Relaxed structures: PtSSe

The amount of P in PtSSe was varied, by putting it in place of one S atom (site 3 of 4) in cells of 36 and 12 atoms. In each cell the atoms and the lattice relaxed.

PtSSe (P3m1), relaxed in optB88-vdW (CP2K):
{"group": "P3m1", "cell": {"a": 3.69, "c": 21.09}, "sites": [["Pt", "1c", "2/3", "1/3", 0.0108], ["Pt", "1c", "2/3", "1/3", 0.2598], ["Pt", "1c", "2/3", "1/3", 0.4921], ["Pt", "1c", "2/3", "1/3", 0.7417], ["S", "1a", 0, 0, 0.0687], ["S", "1a", 0, 0, 0.3176], ["S", "1a", 0, 0, 0.5492], ["S", "1b", "1/3", "2/3", 0.435], ["Se", "1a", 0, 0, 0.8072], ["Se", "1b", "1/3", "2/3", 0.1953], ["Se", "1b", "1/3", "2/3", 0.6764], ["Se", "1b", "1/3", "2/3", 0.9461]]}

P substituting for S (site 3 of 4) in PtSSe (P3m1), 8.33% P, relaxed in r2SCAN+rVV10 (VASP):
{"group": "P31m", "cell": {"a": 6.329, "c": 20.281}, "sites": [["P", "1a", 0, 0, 0.5656], ["Pt", "3c", 0, 0.3317, 0.5099], ["Pt", "3c", 0, 0.3332, 0.7358], ["Pt", "3c", 0, 0.3333, 0.9892], ["Pt", "3c", 0, 0.3336, 0.2618], ["S", "2b", "1/3", "2/3", 0.5668], ["S", "3c", 0, 0.6669, 0.9302], ["S", "3c", 0, 0.6705, 0.677], ["S", "3c", 0, 0.6782, 0.451], ["Se", "1a", 0, 0, 0.0546], ["Se", "1a", 0, 0, 0.3274], ["Se", "1a", 0, 0, 0.8015], ["Se", "2b", "1/3", "2/3", 0.0546], ["Se", "2b", "1/3", "2/3", 0.3278], ["Se", "2b", "1/3", "2/3", 0.801], ["Se", "3c", 0, 0.6676, 0.1953]]}

P substituting for S (site 3 of 4) in PtSSe (P3m1), 8.33% P, relaxed in rev-vdW-DF2 (VASP):
{"group": "P31m", "cell": {"a": 6.39, "c": 19.479}, "sites": [["P", "1a", 0, 0, 0.5665], ["Pt", "3c", 0, 0.3315, 0.5075], ["Pt", "3c", 0, 0.3332, 0.739], ["Pt", "3c", 0, 0.3334, 0.9907], ["Pt", "3c", 0, 0.3338, 0.2589], ["S", "2b", "1/3", "2/3", 0.5668], ["S", "3c", 0, 0.6671, 0.9295], ["S", "3c", 0, 0.6705, 0.6777], ["S", "3c", 0, 0.6783, 0.4468], ["Se", "1a", 0, 0, 0.0588], ["Se", "1a", 0, 0, 0.3277], ["Se", "1a", 0, 0, 0.8072], ["Se", "2b", "1/3", "2/3", 0.0587], ["Se", "2b", "1/3", "2/3", 0.3278], ["Se", "2b", "1/3", "2/3", 0.8065], ["Se", "3c", 0, 0.668, 0.1899]]}

P substituting for S (site 3 of 4) in PtSSe (P3m1), 8.33% P, relaxed in optB88-vdW (CP2K):
{"group": "P31m", "cell": {"a": 6.412, "c": 20.619}, "sites": [["P", "1a", 0, 0, 0.5651], ["Pt", "3c", 0, 0.3314, 0.5092], ["Pt", "3c", 0, 0.3332, 0.7373], ["Pt", "3c", 0, 0.3333, 0.989], ["Pt", "3c", 0, 0.3336, 0.2608], ["S", "2b", "1/3", "2/3", 0.5664], ["S", "3c", 0, 0.6669, 0.9301], ["S", "3c", 0, 0.6698, 0.6784], ["S", "3c", 0, 0.6779, 0.4502], ["Se", "1a", 0, 0, 0.0549], ["Se", "1a", 0, 0, 0.327], ["Se", "1a", 0, 0, 0.8034], ["Se", "2b", "1/3", "2/3", 0.0548], ["Se", "2b", "1/3", "2/3", 0.3272], ["Se", "2b", "1/3", "2/3", 0.8029], ["Se", "3c", 0, 0.6676, 0.194]]}

P substituting for S (site 3 of 4) in PtSSe (P3m1), 25% P, relaxed in r2SCAN+rVV10 (VASP):
12
Lattice="-1.8293 3.1684 0 -1.8293 -3.1684 0 0 0 20.0167" pbc="T T T"
Pt -1.829 1.056 0.209
S 0 0 1.403
Se -1.829 -1.056 4.003
Pt -1.829 1.056 5.316
S 0 0 6.536
P -1.829 -1.056 8.732
Pt -1.829 1.056 9.82
S 0 0 11.05
Se -1.829 -1.056 13.371
Pt -1.829 1.056 14.7
Se 0 0 16.048
Se -1.829 -1.056 18.903

P substituting for S (site 3 of 4) in PtSSe (P3m1), 25% P, relaxed in rev-vdW-DF2 (VASP):
12
Lattice="-1.8443 3.1945 0 -1.8443 -3.1945 0 0 0 19.3427" pbc="T T T"
Pt -1.844 1.065 0.175
S 0 0 1.37
Se -1.844 -1.065 3.744
Pt -1.844 1.065 5.056
S 0 0 6.281
P -1.844 -1.065 8.409
Pt -1.844 1.065 9.513
S 0 0 10.74
Se -1.844 -1.065 12.958
Pt -1.844 1.065 14.302
Se 0 0 15.646
Se -1.844 -1.065 18.191

P substituting for S (site 3 of 4) in PtSSe (P3m1), 25% P, relaxed in optB88-vdW (CP2K):
12
Lattice="-1.8544 3.212 0 -1.8544 -3.212 0 0 0 20.3658" pbc="T T T"
Pt -1.854 1.071 0.213
S 0 0 1.426
Se -1.854 -1.071 4.03
Pt -1.854 1.071 5.374
S 0 0 6.61
P -1.854 -1.071 8.895
Pt -1.854 1.071 10
S 0 0 11.255
Se -1.854 -1.071 13.628
Pt -1.854 1.071 14.99
Se 0 0 16.365
Se -1.854 -1.071 19.224
